AgNiPdSn (P3m1)

This crystal was modelled from AuCuPdSn (P3m1; itself made from AuSn by substitution) by replacing Cu by Ni, then replacing Au by Ag.

Method
The geometry is from PBEsol (VASP, 450 eV cutoff) under symmetry constraints. Values from the machine-learned potential PET-OMat-S follow a separate relaxation.

Computing times, on virtual CPUs of a shared server
Method | k-points | One run
PBEsol (VASP) | 10×10×7 | not given
MS2 (GPAW) | 10×10×7 | 2.3 min on 8 CPUs
PET-OMat-S | n/a | under 1 s on 1 CPU
One run is the wall time to compute the 4-atom cell from scratch, at fixed geometry with those k-points, plus any analysis of its bands, orbitals and charges, which differs between methods.

The density of states is a broadened average over interpolated bands, and can be 20% or more from the value at the Fermi level itself. The properties listed below are for a state with no moment on Ni.

Properties
Method | Formation energy (eV/atom) | Volume per atom (Å³) | Bulk modulus (GPa) | Density of states within 0.4 eV of E_F (states/eV per atom)
PBEsol | 0.037 | 17.90 | n/a | 0.48
PET-OMat-S | 0.014 | 19.00 | 74 | n/a

It has no band gap in PBEsol, and the states at the Fermi level are mainly Ni d and Pd d.

Stability
At 0 K, PET-OMat-S finds no imaginary vibration in a supercell of 32 atoms. In PBEsol it is unstable against its elements.

Structure
The crystal is trigonal (P3m1). Its primitive cell in fractional coordinates:
a, b, c = 3.997, 3.997, 5.175 Å; α, β, γ = 90°, 90°, 120°
Ni 0.3333 0.6667 0.9964
Pd 0.6667 0.3333 0.1879
Sn 0 0 0.8256
Ag 0.3333 0.6667 0.4901